Computed properties of Li3CdIr4Rh4Al4 (P-43m)

Li3CdIr4Rh4Al4 was built from MgIrRhAl (F-43m) by replacing 25% of the Mg by Cd in an ordered pattern, then replacing Mg by Li.

Method
Structure relaxed by r2SCAN in the program VASP. Also run on that structure: optB88-vdW (VASP). Relaxed separately: PBEsol (Quantum ESPRESSO) and the machine-learned potential SevenNet-0.

Computing times, on virtual CPUs of a shared Intel Xeon server
Method | k-points | One run
r2SCAN (VASP) | 5×5×5 | not given
PBEsol (Quantum ESPRESSO) | 5×5×5 | 90 s on 6 CPUs
optB88-vdW (VASP) | 5×5×5 | not given
SevenNet-0 | n/a | under 1 s on 1 CPU
One run is the wall time to compute the 16-atom cell from scratch, at fixed geometry with those k-points, plus any analysis of its bands, orbitals and charges, which differs between methods.

In a related crystal, the density of states within 0.4 eV of E_F still moved on a denser k-mesh. The density of states is a broadened average over interpolated bands, and can be 20% or more from the value at the Fermi level itself.

Structure
{"space_group": "P-43m (No. 215)", "abc_angstrom": [5.975, 5.975, 5.975], "angles": [90, 90, 90], "sites": [["Cd", "1a", 0, 0, 0], ["Li", "3c", 0, 0.5, 0.5], ["Al", "1b", 0.5, 0.5, 0.5], ["Al", "3d", 0, 0, 0.5], ["Rh", "4e", 0.2569, 0.2569, 0.7431], ["Ir", "4e", 0.2564, 0.2564, 0.2564]]}

Properties
Property | Method and value
Formation energy (eV/atom) | r2SCAN gives −0.598, PBEsol gives −0.500, SevenNet-0 gives −0.611
Volume per atom (Å³) | r2SCAN gives 13.33, PBEsol gives 13.15, SevenNet-0 gives 13.73
Bulk modulus (GPa) | SevenNet-0 gives 192
Density of states within 0.4 eV of E_F (states/eV per atom) | r2SCAN gives 0.52, PBEsol gives 0.61, optB88-vdW gives 0.58

It has no band gap in r2SCAN, and the states at the Fermi level are mainly Rh d and Ir d.

Stability
At 0 K, SevenNet-0 finds no imaginary vibration at the zone centre.